Relaxed structures: AgCrP2S6

Sheets with different numbers of (100) layers were taken from layered AgCrP2S6, stacked as in the bulk. Each sheet stands free in vacuum, and its atoms and in-plane lattice relaxed.

AgCrP2S6 (P2/c), spin-polarized, not the ground state, relaxed in rVV10:
{"group": "P2/c", "cell": {"a": 6.758, "b": 10.726, "c": 5.985, "beta": 106.21}, "sites": [["Ag", "2e", 0, 0.0618, 0.25], ["Cr", "2e", 0, 0.4183, 0.25], ["P", "4g", 0.1727, 0.2549, 0.7986], ["S", "4g", 0.2281, 0.4257, 0.9933], ["S", "4g", 0.241, 0.269, 0.4849], ["S", "4g", 0.2906, 0.1049, 0.9841]]}

A sheet of AgCrP2S6 (P2/c), 1 layer, spin-polarized, not the ground state, relaxed in r2SCAN+rVV10:
20
Lattice="5.9267 0 0 0 10.537 0 0 0 16.7716" pbc="T T F"
S 3.58 1.099 6.515
S 0.616 9.438 6.515
S 0.526 2.801 6.828
S 3.489 7.736 6.828
S 3.44 4.473 6.931
S 0.476 6.064 6.931
P 4.479 2.668 7.283
P 1.515 7.869 7.283
Ag 1.482 0.641 8.386
Cr 1.482 4.39 8.386
Cr 4.445 6.148 8.386
Ag 4.445 9.896 8.386
P 4.412 2.668 9.489
P 1.448 7.869 9.489
S 5.45 4.473 9.84
S 2.487 6.064 9.84
S 2.437 2.801 9.943
S 5.401 7.736 9.943
S 5.31 1.099 10.257
S 2.347 9.438 10.257

A sheet of AgCrP2S6 (P2/c), 1 layer, spin-polarized, not the ground state, relaxed in rVV10:
20
Lattice="5.9895 0 0 0 10.6894 0 0 0 16.7716" pbc="T T F"
S 3.63 1.127 6.477
S 0.635 9.563 6.477
S 0.543 2.859 6.813
S 3.537 7.83 6.813
S 3.469 4.548 6.918
S 0.475 6.141 6.918
P 4.529 2.715 7.264
P 1.535 7.974 7.264
Ag 1.497 0.652 8.386
Cr 1.497 4.459 8.386
Cr 4.492 6.231 8.386
Ag 4.492 10.038 8.386
P 4.455 2.715 9.507
P 1.46 7.974 9.507
S 5.515 4.548 9.853
S 2.52 6.141 9.853
S 2.452 2.859 9.959
S 5.447 7.83 9.959
S 5.355 1.127 10.295
S 2.36 9.563 10.295

A sheet of AgCrP2S6 (P2/c), 2 layers, spin-polarized, not the ground state, relaxed in r2SCAN+rVV10:
40
Lattice="5.923 0 0 0 10.5522 0 0 0 23.2624" pbc="T T F"
S 3.578 1.111 6.488
S 0.616 9.441 6.488
S 0.529 2.812 6.81
S 3.49 7.74 6.81
S 3.438 4.484 6.912
S 0.476 6.068 6.912
P 4.476 2.679 7.26
P 1.514 7.873 7.26
Ag 1.477 0.648 8.356
Cr 1.483 4.401 8.37
Cr 4.445 6.151 8.37
Ag 4.439 9.905 8.356
P 4.412 2.673 9.466
P 1.45 7.879 9.466
S 5.452 4.476 9.831
S 2.49 6.076 9.831
S 2.438 2.814 9.923
S 5.399 7.739 9.923
S 5.303 1.087 10.211
S 2.341 9.465 10.211
S 1.716 1.087 13.052
S 4.678 9.465 13.052
S 4.581 2.814 13.34
S 1.62 7.739 13.34
S 1.567 4.476 13.431
S 4.529 6.076 13.431
P 2.607 2.673 13.797
P 5.569 7.879 13.797
Ag 5.542 0.648 14.907
Cr 5.536 4.401 14.893
Cr 2.574 6.151 14.893
Ag 2.58 9.905 14.907
P 2.543 2.679 16.003
P 5.505 7.873 16.003
S 3.581 4.484 16.351
S 0.62 6.068 16.351
S 0.567 2.812 16.453
S 3.529 7.74 16.453
S 3.441 1.111 16.774
S 0.48 9.441 16.774

A sheet of AgCrP2S6 (P2/c), 2 layers, spin-polarized, not the ground state, relaxed in rVV10:
40
Lattice="5.9872 0 0 0 10.7075 0 0 0 23.2624" pbc="T T F"
S 3.634 1.141 6.459
S 0.641 9.566 6.459
S 0.553 2.87 6.807
S 3.547 7.838 6.807
S 3.475 4.561 6.91
S 0.481 6.147 6.91
P 4.534 2.728 7.251
P 1.541 7.98 7.251
Ag 1.497 0.656 8.367
Cr 1.506 4.472 8.381
Cr 4.5 6.235 8.381
Ag 4.491 10.052 8.367
P 4.462 2.721 9.493
P 1.468 7.986 9.493
S 2.459 2.875 9.946
S 5.524 4.551 9.857
S 2.53 6.156 9.857
S 5.452 7.833 9.946
S 5.349 1.111 10.257
S 2.356 9.596 10.257
S 1.746 1.111 13.005
S 4.739 9.596 13.005
S 4.637 2.875 13.317
S 1.643 7.833 13.317
S 1.571 4.551 13.405
S 4.565 6.156 13.405
P 2.633 2.721 13.769
P 5.627 7.986 13.769
Ag 5.598 0.656 14.896
Cr 5.589 4.472 14.881
Cr 2.595 6.235 14.881
Ag 2.604 10.052 14.896
P 2.561 2.728 16.011
P 5.554 7.98 16.011
S 3.62 4.561 16.353
S 0.626 6.147 16.353
S 0.555 2.87 16.456
S 3.549 7.838 16.456
S 3.461 1.141 16.803
S 0.467 9.566 16.803
